Relaxed structures: BaLa2ZnSe5

In BaLa2ZnSe5, every La atom was replaced by Sc, Y or Lu. Each began in the structure of BaLa2ZnSe5, and the atoms and the lattice relaxed within its symmetry.

BaLa2ZnSe5 (I4/mcm), relaxed in HSE06:
{"group": "I4/mcm", "cell": {"a": 8.296, "c": 14.323}, "sites": [["Ba", "4a", 0, 0, 0.25], ["La", "8h", 0.1605, 0.3395, 0.5], ["Se", "4c", 0, 0, 0], ["Se", "16l", 0.151, 0.349, 0.1356], ["Zn", "4b", 0, 0.5, 0.25]]}

BaSc2ZnSe5 (I4/mcm), relaxed in PBEsol:
{"group": "I4/mcm", "cell": {"a": 7.68, "c": 13.725}, "sites": [["Ba", "4a", 0, 0, 0.25], ["Sc", "8h", 0.1514, 0.3486, 0.5], ["Se", "4c", 0, 0, 0], ["Se", "16l", 0.1506, 0.3494, 0.1235], ["Zn", "4b", 0, 0.5, 0.25]]}

BaSc2ZnSe5 (I4/mcm), relaxed in r2SCAN:
{"group": "I4/mcm", "cell": {"a": 7.793, "c": 13.858}, "sites": [["Ba", "4a", 0, 0, 0.25], ["Sc", "8h", 0.1536, 0.3464, 0.5], ["Se", "4c", 0, 0, 0], ["Se", "16l", 0.1495, 0.3505, 0.1242], ["Zn", "4b", 0, 0.5, 0.25]]}

BaY2ZnSe5 (I4/mcm), relaxed in PBEsol:
{"group": "I4/mcm", "cell": {"a": 7.918, "c": 13.979}, "sites": [["Ba", "4a", 0, 0, 0.25], ["Se", "4c", 0, 0, 0], ["Se", "16l", 0.1512, 0.3488, 0.1303], ["Y", "8h", 0.1566, 0.3434, 0.5], ["Zn", "4b", 0, 0.5, 0.25]]}

BaY2ZnSe5 (I4/mcm), relaxed in r2SCAN:
{"group": "I4/mcm", "cell": {"a": 8.037, "c": 14.119}, "sites": [["Ba", "4a", 0, 0, 0.25], ["Se", "4c", 0, 0, 0], ["Se", "16l", 0.15, 0.35, 0.1306], ["Y", "8h", 0.1584, 0.3416, 0.5], ["Zn", "4b", 0, 0.5, 0.25]]}

BaLu2ZnSe5 (I4/mcm), relaxed in PBEsol:
{"group": "I4/mcm", "cell": {"a": 7.826, "c": 13.904}, "sites": [["Ba", "4a", 0, 0, 0.25], ["Lu", "8h", 0.1552, 0.3448, 0.5], ["Se", "4c", 0, 0, 0], ["Se", "16l", 0.1509, 0.3491, 0.1278], ["Zn", "4b", 0, 0.5, 0.25]]}

BaLu2ZnSe5 (I4/mcm), relaxed in r2SCAN:
{"group": "I4/mcm", "cell": {"a": 7.933, "c": 14.035}, "sites": [["Ba", "4a", 0, 0, 0.25], ["Lu", "8h", 0.1571, 0.3429, 0.5], ["Se", "4c", 0, 0, 0], ["Se", "16l", 0.1498, 0.3502, 0.1281], ["Zn", "4b", 0, 0.5, 0.25]]}

BaY2ZnSe5 (I4/mcm), held on the lattice of BaLa2ZnSe5, relaxed in HSE06:
{"group": "I4/mcm", "cell": {"a": 8.296, "c": 14.323}, "sites": [["Ba", "4a", 0, 0, 0.25], ["Se", "4c", 0, 0, 0], ["Se", "16l", 0.1459, 0.3541, 0.1274], ["Y", "8h", 0.159, 0.341, 0.5], ["Zn", "4b", 0, 0.5, 0.25]]}

BaY2ZnSe5 (I4/mcm), held on the lattice of BaLa2ZnSe5, relaxed in PBEsol:
{"group": "I4/mcm", "cell": {"a": 8.173, "c": 14.141}, "sites": [["Ba", "4a", 0, 0, 0.25], ["Se", "4c", 0, 0, 0], ["Se", "16l", 0.1473, 0.3527, 0.1281], ["Y", "8h", 0.1576, 0.3424, 0.5], ["Zn", "4b", 0, 0.5, 0.25]]}

BaY2ZnSe5 (I4/mcm), held on the lattice of BaLa2ZnSe5, relaxed in r2SCAN:
{"group": "I4/mcm", "cell": {"a": 8.313, "c": 14.307}, "sites": [["Ba", "4a", 0, 0, 0.25], ["Se", "4c", 0, 0, 0], ["Se", "16l", 0.1462, 0.3538, 0.1285], ["Y", "8h", 0.1596, 0.3404, 0.5], ["Zn", "4b", 0, 0.5, 0.25]]}
